Trigonal MoFeIrSi from first principles

This crystal was modelled from MoMnIrGe (F-43m) by replacing Mn by Fe, then replacing Ge by Si.

How was it computed?
We optimised the atoms and lattice with plane-wave PBEsol in our DFT code, keeping the symmetry. For comparison we relaxed it with the machine-learned potential PET-OMat-S and r2SCAN (our DFT code).

Computing times, on virtual CPUs of a shared AMD EPYC server
Method | k-points | One run
PBEsol (our DFT code) | 11×11×11 | 2.9 min on 1 CPU
r2SCAN (our DFT code) | 11×11×11 | 1.7 min on 2 CPUs
PET-OMat-S | n/a | under 1 s on 1 CPU
PBEsol+DMFT (w2dynamics) | 12×12×12 | not given
One run is the wall time to compute the 8-atom cell from scratch, at fixed geometry with those k-points, plus any analysis of its bands, orbitals and charges, which differs between methods. DMFT's k-points and times are for primitive cells, which can have fewer atoms, and one run covers its bands and all the iterations of its loop.

The relaxed crystal lies within 0.1 Å of the higher symmetry F-43m. In a test of crystals so near a higher symmetry, about one in twenty had stopped over 1 meV per atom short of its minimum. The density of states is a broadened average over interpolated bands, and can be 20% or more from the value at the Fermi level itself. Bulk MoFeIrSi was computed with one antiparallel order, which can lower its symmetry. At its relaxed geometry under PBEsol, the parallel order ends about 25 meV per magnetic atom higher, and no other order was tried.

Where are the atoms?
The crystal is trigonal (R3m). Its 8-atom cell in POSCAR format:
MoFeIrSi
1.0
2.9596 -2.0928 2.0928
0 0 -4.1856
5.9186 4.1846 0
Fe Si Mo Ir
2 2 2 2
Direct
0.7514 0.8757 0.3728
0.7514 0.3757 0.8728
0.2499 0.6249 0.1252
0.2499 0.1249 0.6252
0.9996 0.9998 0.0007
0.9996 0.4998 0.5007
0.4992 0.2496 0.2513
0.4992 0.7496 0.7513

What does the calculation predict?
Method | Formation energy (eV/atom) | Volume per atom (Å³) | Bulk modulus (GPa) | Density of states within 0.4 eV of E_F (states/eV per atom)
PBEsol | −0.299 | 12.96 | n/a | 0.89
PET-OMat-S | −0.258 | 13.30 | 218 | n/a
r2SCAN | −0.315 | 13.24 | n/a | 0.50

It has no band gap in PBEsol, and the states at the Fermi level are mainly Fe d and Mo d. r2SCAN-L in the program VASP has no result, as it failed a test of convergence. The hybrid HSE06 in our DFT code has no result, as its electronic state failed the program's own checks. Dynamical mean-field theory (PBEsol+DMFT in w2dynamics; U = 6.6 eV and J = 0.82 eV on Fe d; U = 3.2 eV and J = 0.53 eV on Mo d) describes the paramagnet at 600 K. Such results depend on U and J. The paramagnet is a metal whose carriers scatter strongly off the large moments of Fe, so no mass enhancement is given. It has unscreened d moments of up to 2.1 μB.

What is known of its stability?
At 0 K, PET-OMat-S finds no imaginary vibration in a supercell of 32 atoms.